Relaxed structures: Pd5SnSe

One point defect at a time was put into Pd5SnSe: Se vacancy; Pd vacancy (12-fold site). The perfect cell has 28 atoms. Its lattice was held, and the atoms relaxed.

Pd5SnSe (P4/mmm), relaxed in r2SCAN:
{"group": "P4/mmm", "cell": {"a": 4.104, "c": 6.935}, "sites": [["Pd", "1a", 0, 0, 0], ["Pd", "4i", 0, 0.5, 0.2757], ["Se", "1b", 0, 0, 0.5], ["Sn", "1c", 0.5, 0.5, 0]]}

Pd5SnSe (P4/mmm), relaxed in PBEsol:
{"group": "P4/mmm", "cell": {"a": 4.05, "c": 6.932}, "sites": [["Pd", "1a", 0, 0, 0], ["Pd", "4i", 0, 0.5, 0.279], ["Se", "1b", 0, 0, 0.5], ["Sn", "1c", 0.5, 0.5, 0]]}

A neutral Se vacancy in Pd5SnSe (P4/mmm), 28-atom cell, relaxed in r2SCAN:
{"group": "I4/mmm", "cell": {"a": 8.209, "c": 13.87}, "sites": [["Pd", "4d", 0, 0.5, 0.25], ["Pd", "4e", 0, 0, 0.2463], ["Pd", "16n", 0, 0.2445, 0.1077], ["Pd", "16n", 0, 0.2499, 0.3882], ["Se", "2b", 0, 0, 0.5], ["Se", "4c", 0, 0.5, 0], ["Sn", "8f", 0.25, 0.25, 0.25]]}

A neutral Se vacancy in Pd5SnSe (P4/mmm), 28-atom cell, relaxed in PBEsol:
{"group": "I4/mmm", "cell": {"a": 8.101, "c": 13.865}, "sites": [["Pd", "4d", 0, 0.5, 0.25], ["Pd", "4e", 0, 0, 0.2468], ["Pd", "16n", 0, 0.2447, 0.1062], ["Pd", "16n", 0, 0.2499, 0.3899], ["Se", "2b", 0, 0, 0.5], ["Se", "4c", 0, 0.5, 0], ["Sn", "8f", 0.25, 0.25, 0.25]]}

A neutral Pd vacancy (12-fold site) in Pd5SnSe (P4/mmm), 28-atom cell, relaxed in r2SCAN:
{"group": "I4/mmm", "cell": {"a": 8.209, "c": 13.87}, "sites": [["Pd", "2b", 0, 0, 0.5], ["Pd", "4c", 0, 0.5, 0], ["Pd", "16n", 0, 0.2478, 0.132], ["Pd", "16n", 0, 0.2502, 0.3611], ["Se", "4d", 0, 0.5, 0.25], ["Se", "4e", 0, 0, 0.2438], ["Sn", "8h", 0.2497, 0.2497, 0.5]]}

A neutral Pd vacancy (12-fold site) in Pd5SnSe (P4/mmm), 28-atom cell, relaxed in PBEsol:
{"group": "I4/mmm", "cell": {"a": 8.101, "c": 13.865}, "sites": [["Pd", "2b", 0, 0, 0.5], ["Pd", "4c", 0, 0.5, 0], ["Pd", "16n", 0, 0.2486, 0.1346], ["Pd", "16n", 0, 0.2498, 0.3597], ["Se", "4d", 0, 0.5, 0.25], ["Se", "4e", 0, 0, 0.2446], ["Sn", "8h", 0.2493, 0.2493, 0]]}
